Computed properties of Hg3ZnSe2Te2 (P3m1)

Hg3ZnSe2Te2 was derived from Cd3ZnS2Te2 (P3m1; itself made from CdS by substitution) by replacing Cd by Hg, then replacing S by Se.

We optimised the atoms and lattice with plane-wave r2SCAN in VASP, keeping the symmetry. We then ran the hybrid r2SCANh (VASP) on the result. For comparison we relaxed it with PBEsol (VASP) and the machine-learned potential MACE-MPA-0+D3(BJ).

Computing times, on virtual CPUs of a shared Intel Xeon server
Method | k-points | One run
r2SCAN (VASP) | 6×6×2 | 3.3 min on 2 CPUs
PBEsol (VASP) | 6×6×2 | 72 s on 1 CPU
TASK (VASP) | 6×6×2 | 6 min on 1 CPU
SCAN (VASP) | 6×6×2 | 3.6 min on 4 CPUs
r2SCANh (VASP) | 4×4×1 | 8.7 min on 2 CPUs
MACE-MPA-0+D3(BJ) | n/a | under 1 s on 1 CPU
One run is the wall time to compute the 8-atom cell from scratch, at fixed geometry with those k-points, plus any analysis of its bands, orbitals and charges, which differs between methods.

Spin-orbit coupling is left out of the properties listed below, though the crystal holds Hg and Te. Optical values are for the mean permittivity over polarisations, from direct transitions, broadened by 0.1 eV or more, and lack excitons, local fields and phonons. They have a k-mesh of their own (10×10×4), which can leave them a few per cent off. In tests on known crystals, the index and extinction at 193 nm were typically 0.1 off, and at times 0.6. r2SCANh is a global hybrid on r2SCAN. A review of the runs doubts the band gap from r2SCANh, as the k-mesh, or the interpolation on it, may be too coarse.

The crystal is trigonal (P3m1). Its primitive cell in extended XYZ format, in Å:
8
Lattice="-2.2119 3.8311 0 -2.2119 -3.8311 0 0 0 14.5537" pbc="T T T"
Se 0 0 6.186
Se 0 0 13.707
Zn 0 0 3.727
Hg -2.212 1.277 0.066
Hg 0 0 11.054
Hg -2.212 1.277 7.088
Te -2.212 1.277 2.894
Te -2.212 1.277 9.913

Zn has 1 Se at 2.46 and 3 Te at 2.69 Å.

At 0 K, PBEsol finds no imaginary vibration at the zone centre.

Property | r2SCAN | r2SCANh | PBEsol | MACE-MPA-0+D3(BJ)
Band gap (eV) | 0.00 | 0.21 | 0.00 | n/a
Formation energy (eV/atom) | −0.304 | n/a | −0.228 | −0.215
Volume per atom (Å³) | 30.83 | n/a | 30.10 | 30.72
Reflectance at 589 nm (%) | 30.2 | n/a | 33.9 | n/a
Refractive index at 589 nm | 3.29 | n/a | 3.54 | n/a
Extinction coefficient at 193 nm | 2.01 | n/a | 2.08 | n/a

It has no band gap in r2SCAN. TASK in the program VASP disagrees on the extinction coefficient at 193 nm, giving 0.93.